Relaxed structures: In2Te3

The amount of Ta in In2Te3 was varied, by putting it in place of one In atom in cells of 35, 20 and 10 atoms. In each cell the atoms and the lattice relaxed.

In2Te3 (R-3m), relaxed in LDA (VASP):
{"group": "R-3m", "cell": {"a": 4.244, "c": 27.864}, "sites": [["In", "6c", 0, 0, 0.401], ["Te", "3a", 0, 0, 0], ["Te", "6c", 0, 0, 0.2115]]}

In2Te3 (R-3m), relaxed in optB88-vdW (CP2K):
{"group": "R-3m", "cell": {"a": 4.374, "c": 29.403}, "sites": [["In", "6c", 0, 0, 0.4005], ["Te", "3a", 0, 0, 0], ["Te", "6c", 0, 0, 0.2142]]}

Ta substituting for In in In2Te3 (R-3m), 7.14% Ta, relaxed in r2SCAN+rVV10 (our DFT code):
{"group": "R3", "cell": {"a": 11.242, "c": 30.084}, "sites": [["In", "3a", 0, 0, 0.1102], ["In", "9b", 0.0414, 0.806, 0.9846], ["In", "9b", 0.0605, 0.8237, 0.7831], ["In", "9b", 0.1445, 0.4336, 0.3175], ["In", "9b", 0.1506, 0.4366, 0.1118], ["Ta", "3a", 0, 0, 0.311], ["Te", "3a", 0, 0, 0.4983], ["Te", "3a", 0, 0, 0.7179], ["Te", "3a", 0, 0, 0.933], ["Te", "9b", 0.04, 0.8244, 0.376], ["Te", "9b", 0.0432, 0.8073, 0.5993], ["Te", "9b", 0.0484, 0.8105, 0.1602], ["Te", "9b", 0.1391, 0.4232, 0.7135], ["Te", "9b", 0.1443, 0.4171, 0.497], ["Te", "9b", 0.1524, 0.4406, 0.9335]]}

Ta substituting for In in In2Te3 (R-3m), 7.14% Ta, relaxed in rVV10 (our DFT code):
{"group": "R3", "cell": {"a": 11.545, "c": 29.61}, "sites": [["In", "3a", 0, 0, 0.7449], ["In", "9b", 0.0441, 0.2333, 0.2083], ["In", "9b", 0.0472, 0.2308, 0.4098], ["In", "9b", 0.1411, 0.7091, 0.5414], ["In", "9b", 0.1558, 0.7257, 0.7391], ["Ta", "3a", 0, 0, 0.5469], ["Te", "3a", 0, 0, 0.1398], ["Te", "3a", 0, 0, 0.3545], ["Te", "3a", 0, 0, 0.9291], ["Te", "9b", 0.0435, 0.2214, 0.5935], ["Te", "9b", 0.049, 0.243, 0.8104], ["Te", "9b", 0.0587, 0.2482, 0.0228], ["Te", "9b", 0.1399, 0.7099, 0.9286], ["Te", "9b", 0.1433, 0.7145, 0.3599], ["Te", "9b", 0.1585, 0.7056, 0.1478]]}

Ta substituting for In in In2Te3 (R-3m), 7.14% Ta, relaxed in optB88-vdW (CP2K):
{"group": "R3", "cell": {"a": 11.504, "c": 30.198}, "sites": [["In", "3a", 0, 0, 0.8257], ["In", "9b", 0.0414, 0.8065, 0.6982], ["In", "9b", 0.06, 0.8235, 0.4982], ["In", "9b", 0.1442, 0.4332, 0.0309], ["In", "9b", 0.1505, 0.4367, 0.827], ["Ta", "3a", 0, 0, 0.0247], ["Te", "3a", 0, 0, 0.2145], ["Te", "3a", 0, 0, 0.4321], ["Te", "3a", 0, 0, 0.6452], ["Te", "9b", 0.0388, 0.8255, 0.0898], ["Te", "9b", 0.0434, 0.807, 0.3117], ["Te", "9b", 0.0483, 0.8101, 0.8762], ["Te", "9b", 0.1393, 0.4233, 0.4278], ["Te", "9b", 0.144, 0.4175, 0.2131], ["Te", "9b", 0.1552, 0.4443, 0.6465]]}

Ta substituting for In in In2Te3 (R-3m), 12.5% Ta, relaxed in r2SCAN+rVV10 (our DFT code):
{"group": "R3m", "cell": {"a": 8.502, "c": 29.926}, "sites": [["In", "3a", 0, 0, 0.9062], ["In", "9b", 0.0034, 0.5017, 0.897], ["In", "9b", 0.1711, 0.3421, 0.4378], ["Ta", "3a", 0, 0, 0.0985], ["Te", "3a", 0, 0, 0.282], ["Te", "3a", 0, 0, 0.4992], ["Te", "3a", 0, 0, 0.7163], ["Te", "9b", 0.006, 0.503, 0.2815], ["Te", "9b", 0.0189, 0.5095, 0.7199], ["Te", "9b", 0.1787, 0.3574, 0.8297]]}

Ta substituting for In in In2Te3 (R-3m), 12.5% Ta, relaxed in rVV10 (our DFT code):
{"group": "R3m", "cell": {"a": 8.709, "c": 29.703}, "sites": [["In", "3a", 0, 0, 0.0955], ["In", "9b", 0.0087, 0.5044, 0.8967], ["In", "9b", 0.1689, 0.3377, 0.4335], ["Ta", "3a", 0, 0, 0.9034], ["Te", "3a", 0, 0, 0.2878], ["Te", "3a", 0, 0, 0.5011], ["Te", "3a", 0, 0, 0.7135], ["Te", "9b", 0.0299, 0.515, 0.504], ["Te", "9b", 0.1683, 0.3367, 0.049], ["Te", "9b", 0.178, 0.3561, 0.6165]]}

Ta substituting for In in In2Te3 (R-3m), 12.5% Ta, relaxed in optB88-vdW (CP2K):
{"group": "R3m", "cell": {"a": 8.691, "c": 30.179}, "sites": [["In", "3a", 0, 0, 0.0949], ["In", "9b", 0.0093, 0.5047, 0.8957], ["In", "9b", 0.1688, 0.3377, 0.4349], ["Ta", "3a", 0, 0, 0.9026], ["Te", "3a", 0, 0, 0.2856], ["Te", "3a", 0, 0, 0.501], ["Te", "3a", 0, 0, 0.7158], ["Te", "9b", 0.0296, 0.5148, 0.5041], ["Te", "9b", 0.1691, 0.3382, 0.0506], ["Te", "9b", 0.1781, 0.3562, 0.6147]]}

Ta substituting for In in In2Te3 (R-3m), 25% Ta, relaxed in r2SCAN+rVV10 (our DFT code):
10
Lattice="-2.0455 -3.543 0 -2.0455 3.543 0 2.0455 1.181 -20.6299" pbc="T T T"
In 0 0 -18.666
Te 0 2.362 -17.073
Te -2.046 1.181 -13.977
In 0 0 -12.448
Te -2.046 -1.181 -9.999
Ta -2.046 1.181 -8.309
Te 0 0 -6.725
Te -2.046 -1.181 -3.597
In -2.046 1.181 -2.011
Te 0 0 -0.029

Ta substituting for In in In2Te3 (R-3m), 25% Ta, relaxed in rVV10 (our DFT code):
10
Lattice="-2.0871 -3.6149 0 -2.0871 3.6149 0 2.0871 1.205 -20.7605" pbc="T T T"
In 0 0 -18.748
Te 0 2.41 -17.098
Te -2.087 1.205 -14.179
In 0 0 -12.591
Te -2.087 -1.205 -10.013
Ta -2.087 1.205 -8.322
Te 0 0 -6.721
Te -2.087 -1.205 -3.675
In -2.087 1.205 -2.055
Te 0 0 -0.02

Ta substituting for In in In2Te3 (R-3m), 25% Ta, relaxed in LDA (VASP):
10
Lattice="-2.0074 -3.4769 0 -2.0074 3.4769 0 2.0074 1.159 -20.0562" pbc="T T T"
In 0 0 -18.123
Te 0 2.318 -16.475
Te -2.007 1.159 -13.709
In 0 0 -12.116
Te -2.007 -1.159 -9.731
Ta -2.007 1.159 -8.043
Te 0 0 -6.442
Te -2.007 -1.159 -3.602
In -2.007 1.159 -1.987
Te 0 0 -0.024

Ta substituting for In in In2Te3 (R-3m), 25% Ta, relaxed in optB88-vdW (CP2K):
10
Lattice="-2.086 -3.613 0 -2.086 3.613 0 2.086 1.2043 -21.0015" pbc="T T T"
In 0 0 -18.989
Te 0 2.409 -17.35
Te -2.086 1.204 -14.293
In 0 0 -12.716
Te -2.086 -1.204 -10.123
Ta -2.086 1.204 -8.443
Te 0 0 -6.852
Te -2.086 -1.204 -3.67
In -2.086 1.204 -2.052
Te 0 0 -0.02
